Monoclinic AlIn2Se2S2 from first principles

AlIn2Se2S2 was derived from In3Se2S2 (C2/m) by replacing 33.3% of the In by Al in an ordered pattern.

We optimised the atoms and lattice with plane-wave r2SCAN, keeping the symmetry. For comparison we relaxed it with the hybrid HSE06, PBEsol and the machine-learned potential PET-OMat-S.

Computing times, on virtual CPUs of a shared AMD EPYC server
Method | k-points | One run
r2SCAN | 11×11×6 | 3.1 min on 1 CPU
PBEsol | 11×11×6 | 1.9 min on 1 CPU
r2SCAN+D3(BJ) | 11×11×6 | 2.1 min on 1 CPU
HSE06 | 9×9×5 | 72 s on 8 CPUs
HSEsol | 9×9×5 | 64 s on 8 CPUs
PET-OMat-S | n/a | under 1 s on 1 CPU
One run is the wall time to compute the 7-atom cell from scratch, at fixed geometry with those k-points, plus any analysis of its bands, orbitals and charges, which differs between methods.

The formation energy's elemental references include the S8 molecule. HSE06 tends to make a metal's bands too wide and its moments too large, so a GGA is often nearer to measurement. The density of states is a broadened average over interpolated bands, and can be 20% or more from the value at the Fermi level itself.

The crystal is monoclinic (C2/m). Its primitive cell in extended XYZ format, in Å:
7
Lattice="-1.8735 -6.1333 -0.147 1.8735 -6.1333 -0.147 0 1.0376 6.7664" pbc="T T T"
S 0 -4.603 0.575
S 0 -6.626 5.897
Se 0 -1.051 2.399
Se 0 -10.178 4.073
Al 0 0 0
In 0 -2.29 4.979
In 0 -8.939 1.493

Property | r2SCAN | HSE06 | PBEsol | PET-OMat-S
Formation energy (eV/atom) | −0.719 | −0.637 | −0.604 | −0.559
Volume per atom (Å³) | 22.13 | 22.02 | 21.54 | 22.88
Bulk modulus (GPa) | n/a | 53 | 54 | 47
Density of states within 0.4 eV of E_F (states/eV per atom) | 0.22 | 0.20 | 0.21 | n/a
Shear modulus (GPa) | n/a | 30 | 30 | 29
Debye temperature from elasticity (K) | n/a | 286 | 285 | 280

It has no band gap in r2SCAN. It has none in HSE06 or HSEsol either.

At 0 K, r2SCAN finds no imaginary vibration at the zone centre. Its r2SCAN energy of mixing from In3Se2S2 and Al3Se2S2 in the C2/m structure is +40 meV/atom.